Relaxed structures: In2Al3P3As2

Films of In2Al3P3As2 with (010) faces were cut to different thicknesses. Each has the bulk's composition, and bare surfaces. Indices refer to the conventional cell of the ordered crystal (Cm). The in-plane lattice was held at the bulk's, and all atoms relaxed.

In2Al3P3As2 (Cm), relaxed in HSE06:
{"group": "Cm", "cell": {"a": 13.357, "b": 4.044, "c": 9.923, "beta": 119.34}, "sites": [["Al", "2a", 0.207, 0, 0.8175], ["Al", "2a", 0.2888, 0.5, 0.182], ["Al", "2a", 0.4992, 0.5, 0.9993], ["As", "2a", 0.2009, 0, 0.5671], ["As", "2a", 0.3832, 0, 0.3302], ["In", "2a", 0.0968, 0.5, 0.3895], ["In", "2a", 0.4095, 0, 0.6104], ["P", "2a", 0.0156, 0, 0.7715], ["P", "2a", 0.0948, 0.5, 0.1311], ["P", "2a", 0.3041, 0.5, 0.9515]]}

In2Al3P3As2 (Cm), relaxed in r2SCAN+D3(BJ):
{"group": "Cm", "cell": {"a": 13.3, "b": 4.027, "c": 9.884, "beta": 119.33}, "sites": [["Al", "2a", 0.2072, 0, 0.8176], ["Al", "2a", 0.2889, 0.5, 0.1821], ["Al", "2a", 0.4991, 0.5, 0.9993], ["As", "2a", 0.2008, 0, 0.5675], ["As", "2a", 0.3829, 0, 0.3298], ["In", "2a", 0.0968, 0.5, 0.3895], ["In", "2a", 0.4095, 0, 0.61], ["P", "2a", 0.0159, 0, 0.7719], ["P", "2a", 0.0947, 0.5, 0.1308], ["P", "2a", 0.3042, 0.5, 0.9516]]}

The (010) surface of In2Al3P3As2 (Cm), 4.0 Å film, relaxed in HSE06:
20
Lattice="12.1241 -0.0081 0 -2.7586 9.5315 0 0 0 15.0191" pbc="T T F"
As -0.133 4.28 5.959
As 1.198 8.367 6.013
P 10.436 0.375 6.412
P 5.154 2.538 6.451
P 6.406 6.241 6.666
In -0.505 6.643 6.975
Al 3.563 0.968 7.101
In 10.309 2.754 7.231
Al 4.853 4.645 7.379
Al 1.554 3.661 7.55
Al 6.236 8.423 7.469
Al -2.588 9.415 7.64
In 2.867 7.524 7.789
Al 8.246 5.73 7.918
In 6.936 1.873 8.044
P 1.723 1.479 8.354
P 2.995 5.145 8.608
P 9.837 7.3 8.568
As 8.639 3.597 9.006
As 4.549 9.042 9.06

The (010) surface of In2Al3P3As2 (Cm), 4.0 Å film, relaxed in PBEsol:
20
Lattice="12.0883 0 0 -2.7441 9.508 0 0 0 15.0191" pbc="T T F"
As -0.124 4.279 5.973
As 1.181 8.346 6.025
P 10.418 0.387 6.379
P 5.117 2.534 6.421
P 6.384 6.233 6.607
In -0.498 6.623 7.026
Al 3.547 0.965 7.14
In 10.292 2.749 7.245
Al 4.85 4.64 7.382
Al 6.241 8.407 7.454
Al 1.568 3.653 7.565
Al -2.566 9.394 7.637
In 2.876 7.503 7.775
Al 8.219 5.719 7.879
In 6.918 1.869 7.993
P 1.712 1.479 8.413
P 3.002 5.141 8.641
P 9.789 7.288 8.598
As 8.597 3.592 8.994
As 4.548 9.033 9.046

The (010) surface of In2Al3P3As2 (Cm), 4.0 Å film, relaxed in r2SCAN:
20
Lattice="12.1305 -0.0113 0 -2.7626 9.5355 0 0 0 15.0191" pbc="T T F"
As -0.133 4.283 5.957
As 1.202 8.372 6.014
P 10.435 0.37 6.414
P 5.158 2.538 6.459
P 6.404 6.24 6.681
In -0.5 6.646 6.973
Al 3.568 0.965 7.099
In 10.313 2.755 7.228
Al 4.851 4.644 7.385
Al 1.548 3.662 7.548
Al 6.232 8.424 7.471
Al -2.595 9.417 7.634
In 2.867 7.528 7.792
Al 8.252 5.728 7.92
In 6.946 1.872 8.046
P 1.72 1.478 8.338
P 2.988 5.144 8.606
P 9.842 7.3 8.56
As 8.648 3.599 9.005
As 4.551 9.045 9.062

The (010) surface of In2Al3P3As2 (Cm), 6.1 Å film, relaxed in HSE06:
30
Lattice="12.1241 -0.0081 0 -2.7586 9.5315 0 0 0 17.0382" pbc="T T F"
As 1.289 8.34 6.134
As 0.224 4.222 6.241
P 5.14 2.516 6.282
P 10.867 0.227 6.388
P 6.624 6.137 6.435
In 10.354 2.651 6.777
In -0.574 6.646 6.766
Al 3.459 1.036 6.895
Al 4.832 4.721 6.938
Al 6.318 8.385 6.92
P 1.786 1.465 8.519
In 6.386 2.058 8.519
As 8.568 3.503 8.519
Al 1.207 3.817 8.519
P 3.155 5.236 8.519
Al 7.78 5.847 8.519
P 9.775 7.197 8.519
In 2.389 7.727 8.519
As 4.615 9.116 8.519
Al 9.189 9.501 8.519
Al 3.459 1.036 10.143
Al 4.832 4.721 10.1
Al 6.318 8.385 10.118
In 10.354 2.651 10.262
In -0.574 6.646 10.272
P 10.867 0.227 10.65
P 6.624 6.137 10.603
P 5.14 2.516 10.756
As 0.224 4.222 10.797
As 1.289 8.34 10.905

The (010) surface of In2Al3P3As2 (Cm), 6.1 Å film, relaxed in PBEsol:
30
Lattice="12.0883 0 0 -2.7441 9.508 0 0 0 17.0382" pbc="T T F"
As 1.304 8.317 6.126
As 0.236 4.208 6.234
P 5.135 2.51 6.265
P 10.849 0.229 6.375
P 6.617 6.123 6.419
In 10.334 2.648 6.798
In -0.557 6.628 6.785
Al 3.453 1.032 6.907
Al 6.311 8.37 6.938
Al 4.824 4.712 6.952
P 1.769 1.465 8.519
In 6.338 2.072 8.519
As 8.531 3.505 8.519
Al 1.188 3.813 8.519
P 3.134 5.231 8.519
Al 7.741 5.851 8.519
P 9.743 7.19 8.519
In 2.365 7.715 8.519
As 4.588 9.109 8.519
Al 9.156 9.492 8.519
Al 3.453 1.032 10.131
Al 4.824 4.712 10.086
Al 6.311 8.37 10.1
In 10.334 2.648 10.24
In -0.557 6.628 10.253
P 6.617 6.123 10.619
P 10.849 0.229 10.663
P 5.135 2.51 10.773
As 0.236 4.208 10.805
As 1.304 8.317 10.912

The (010) surface of In2Al3P3As2 (Cm), 6.1 Å film, relaxed in r2SCAN:
30
Lattice="12.1305 -0.0113 0 -2.7626 9.5355 0 0 0 17.0382" pbc="T T F"
As 1.288 8.343 6.132
As 0.228 4.22 6.244
P 5.139 2.518 6.279
P 10.871 0.224 6.389
P 6.62 6.14 6.435
In 10.36 2.65 6.777
In -0.573 6.645 6.765
Al 3.461 1.033 6.887
Al 4.831 4.723 6.932
Al 6.316 8.388 6.916
P 1.793 1.46 8.519
In 6.388 2.058 8.519
As 8.569 3.507 8.519
Al 1.212 3.814 8.519
P 3.158 5.235 8.519
Al 7.78 5.848 8.519
P 9.775 7.196 8.519
In 2.387 7.729 8.519
As 4.617 9.118 8.519
Al 9.195 9.502 8.519
Al 4.831 4.723 10.106
Al 6.316 8.388 10.123
Al 3.461 1.033 10.151
In 10.36 2.65 10.262
In -0.573 6.645 10.273
P 10.871 0.224 10.649
P 6.62 6.14 10.603
P 5.139 2.518 10.759
As 0.228 4.22 10.794
As 1.288 8.343 10.906

The (010) surface of In2Al3P3As2 (Cm), 8.1 Å film, relaxed in HSE06:
40
Lattice="12.1241 -0.0081 0 -2.7586 9.5315 0 0 0 19.0573" pbc="T T F"
As 1.268 8.324 6.093
As 0.239 4.24 6.214
P 5.129 2.498 6.252
P 10.875 0.258 6.377
P 6.623 6.144 6.44
In 10.412 2.668 6.89
In -0.538 6.634 6.898
Al 3.516 0.994 6.996
Al 6.387 8.38 7.022
Al 4.906 4.674 7.05
In 6.493 1.979 8.344
In 2.525 7.625 8.319
Al 12.009 0.002 8.432
Al 1.309 3.785 8.394
Al 7.836 5.845 8.437
As 8.595 3.511 8.535
P 1.85 1.442 8.59
P 3.252 5.169 8.615
P 9.784 7.219 8.563
As 4.69 9.069 8.587
P 10.693 0.399 10.443
P 5.101 2.457 10.494
As 0.007 4.307 10.47
P 6.533 6.204 10.468
As 1.154 8.281 10.522
Al 3.153 1.083 10.62
Al 4.567 4.772 10.625
In 9.966 2.855 10.738
In -0.948 6.748 10.713
Al 5.992 8.547 10.663
Al 1.704 3.619 12.035
Al -2.535 9.444 12.007
Al 8.198 5.756 12.062
In 6.904 1.864 12.159
In 2.97 7.438 12.167
P 1.94 1.383 12.618
P 3.434 5.028 12.68
P 9.812 7.26 12.805
As 4.921 9.002 12.843
As 8.709 3.554 12.964

The (010) surface of In2Al3P3As2 (Cm), 8.1 Å film, relaxed in PBEsol:
40
Lattice="12.0883 0 0 -2.7441 9.508 0 0 0 19.0573" pbc="T T F"
As 1.277 8.303 6.095
P 5.12 2.492 6.239
As 0.247 4.231 6.21
P 10.858 0.262 6.363
P 6.614 6.13 6.417
In 10.395 2.663 6.916
In -0.519 6.616 6.931
Al 3.514 0.992 7.022
Al 6.386 8.363 7.04
Al 4.903 4.664 7.069
In 6.463 1.983 8.341
In 2.513 7.607 8.325
Al 11.967 0.016 8.432
Al 1.297 3.78 8.397
Al 7.805 5.842 8.429
As 8.565 3.511 8.538
P 1.835 1.443 8.605
P 3.237 5.161 8.624
P 9.752 7.211 8.573
As 4.672 9.056 8.589
P 10.653 0.407 10.433
P 5.08 2.457 10.485
As 0 4.302 10.468
P 6.508 6.197 10.453
As 1.149 8.265 10.52
Al 3.132 1.088 10.628
Al 4.551 4.77 10.625
In 9.929 2.853 10.732
In -0.954 6.737 10.716
Al 5.969 8.534 10.66
Al 1.714 3.609 12.017
Al 8.186 5.746 12.035
Al -2.513 9.418 11.988
In 6.897 1.862 12.126
In 2.979 7.417 12.141
P 1.942 1.376 12.641
P 3.442 5.016 12.695
P 9.792 7.246 12.819
As 4.92 8.985 12.847
As 8.693 3.549 12.962

The (010) surface of In2Al3P3As2 (Cm), 8.1 Å film, relaxed in r2SCAN:
40
Lattice="12.1305 -0.0113 0 -2.7626 9.5355 0 0 0 19.0573" pbc="T T F"
As 1.269 8.328 6.096
P 5.129 2.5 6.25
As 0.244 4.24 6.221
P 10.88 0.253 6.378
P 6.62 6.146 6.442
In 10.418 2.667 6.887
In -0.536 6.635 6.896
Al 3.515 0.994 6.984
Al 4.903 4.676 7.04
Al 6.383 8.383 7.011
In 6.495 1.976 8.343
In 2.522 7.627 8.324
Al 12.017 -0.002 8.432
Al 1.311 3.785 8.4
Al 7.838 5.843 8.437
As 8.597 3.513 8.529
P 1.853 1.441 8.584
P 3.255 5.168 8.612
P 9.786 7.218 8.56
As 4.693 9.07 8.581
P 10.701 0.395 10.445
P 5.102 2.456 10.497
As 0.009 4.308 10.477
P 6.537 6.203 10.473
As 1.15 8.286 10.528
Al 3.154 1.081 10.62
Al 4.571 4.772 10.625
In 9.969 2.854 10.733
In -0.952 6.75 10.714
Al 5.995 8.547 10.658
Al 1.699 3.621 12.047
Al -2.544 9.45 12.017
Al 8.199 5.756 12.073
In 6.911 1.862 12.161
In 2.971 7.441 12.17
P 1.936 1.384 12.615
P 3.434 5.027 12.679
P 9.813 7.262 12.808
As 4.928 9.002 12.837
As 8.716 3.555 12.962

The (010) surface of In2Al3P3As2 (Cm), 8.1 Å film, relaxed in r2SCAN+D3(BJ):
40
Lattice="12.0749 -0.0109 0 -2.7497 9.4938 0 0 0 19.0573" pbc="T T F"
As 1.265 8.29 6.092
P 5.105 2.489 6.243
As 0.252 4.22 6.22
P 10.839 0.251 6.374
P 6.594 6.118 6.436
In 10.37 2.657 6.89
In -0.536 6.605 6.901
Al 3.496 0.989 6.985
Al 4.878 4.658 7.041
Al 6.354 8.348 7.011
In 6.46 1.969 8.34
In 2.506 7.595 8.322
Al 11.961 0.001 8.431
Al 1.302 3.769 8.401
Al 7.799 5.819 8.436
As 8.558 3.498 8.534
P 1.845 1.434 8.591
P 3.24 5.147 8.619
P 9.741 7.186 8.567
As 4.672 9.031 8.583
P 10.652 0.394 10.439
P 5.078 2.445 10.49
As 0.01 4.29 10.474
P 6.507 6.175 10.467
As 1.146 8.25 10.523
Al 3.136 1.077 10.622
Al 4.549 4.753 10.626
In 9.919 2.842 10.735
In -0.952 6.721 10.718
Al 5.965 8.511 10.656
Al 1.692 3.607 12.047
Al -2.534 9.41 12.016
Al 8.158 5.731 12.072
In 6.876 1.852 12.156
In 2.958 7.409 12.167
P 1.931 1.376 12.621
P 3.427 5.003 12.684
P 9.768 7.23 12.814
As 4.914 8.961 12.837
As 8.677 3.538 12.965
